Relaxed structures: CdAuSb

Hydrostatic pressure was applied to CdAuSb. The atoms and the lattice relaxed at each pressure.

CdAuSb (P4/nmm), at 1 GPa, relaxed in LDA:
{"group": "P4/nmm", "origin": 2, "cell": {"a": 5.033, "c": 5.562}, "sites": [["Au", "2b", 0.25, 0.75, 0.5], ["Cd", "2a", 0.25, 0.75, 0], ["Sb", "2c", 0.25, 0.25, 0.7155]]}

CdAuSb (P4/nmm), at 2 GPa, relaxed in LDA:
{"group": "P4/nmm", "origin": 2, "cell": {"a": 5.009, "c": 5.549}, "sites": [["Au", "2b", 0.25, 0.75, 0.5], ["Cd", "2a", 0.25, 0.75, 0], ["Sb", "2c", 0.25, 0.25, 0.7168]]}

CdAuSb (P4/nmm), at 3 GPa, relaxed in LDA:
{"group": "P4/nmm", "origin": 2, "cell": {"a": 4.985, "c": 5.536}, "sites": [["Au", "2b", 0.25, 0.75, 0.5], ["Cd", "2a", 0.25, 0.75, 0], ["Sb", "2c", 0.25, 0.25, 0.7181]]}

CdAuSb (P4/nmm), at 4 GPa, relaxed in LDA:
{"group": "P4/nmm", "origin": 2, "cell": {"a": 4.964, "c": 5.524}, "sites": [["Au", "2b", 0.25, 0.75, 0.5], ["Cd", "2a", 0.25, 0.75, 0], ["Sb", "2c", 0.25, 0.25, 0.7192]]}
